SrPbS2O8 (Pmc21)

This crystal was built from BaPbS2O8 (Pmc21) by replacing Ba by Sr.

VASP relaxed the cell in PBE, with PBE PAW potentials (O, S, Sr_sv, Pb_d), a 520 eV cutoff, Gaussian smearing of 0.02 eV. That geometry also served for the hybrid HSE06@PBE (GPAW) and mBJ (VASP). A copy was also relaxed with the machine-learned potential MACE-MPA-0.

Computing times, on virtual CPUs of a shared server
Method | k-points | One run
PBE (VASP) | 4×3×3 | not given
mBJ (VASP) | 4×3×3 | not given
HSE06@PBE (GPAW) | 2×2×2 | 4 min on 6 CPUs
MACE-MPA-0 | n/a | 1.1 s on 1 CPU
One run is the wall time to compute the 24-atom cell from scratch, at fixed geometry with those k-points, plus any analysis of its bands, orbitals and charges, which differs between methods.

Spin-orbit coupling is left out of the properties listed below, though the crystal holds Pb. The formation energy's elemental references include the S8 molecule.

Orthorhombic, Pmc21 (No. 26), with a = 5.497 Å, b = 7.017 Å, c = 8.499 Å
O 4c (0.280, 0.057, 0.417), 4c (0.223, 0.556, 0.074), 2b (1/2, 0.217, 0.812), 2a (0, 0.296, 0.196), 2b (1/2, 0.153, 0.096), 2a (0, 0.664, 0.407)
S 2b (1/2, 0.070, 0.937), 2a (0, 0.433, 0.061)
Sr 2b (1/2, 0.406, 0.314)
Pb 2a (0, 0.080, 0.693)

S has 4 O at 1.47 to 1.51 Å.

Property | Method and value
Band gap (eV) | PBE gives 4.33, HSE06@PBE gives 5.81, mBJ gives 6.20
Formation energy (eV/atom) | PBE gives −1.845, MACE-MPA-0 gives −2.014
Volume per atom (Å³) | PBE gives 13.66, MACE-MPA-0 gives 13.71
Harmonic-mean electron mass (m_e) | PBE gives 1.148
Harmonic-mean hole mass (m_e) | PBE gives 1.84

In PBE the gap is indirect; the valence edge is mainly O p; the conduction edge is mainly Pb p.

At 0 K, MACE-MPA-0 finds it unstable, with imaginary vibration at the zone centre (down to 32i cm⁻¹).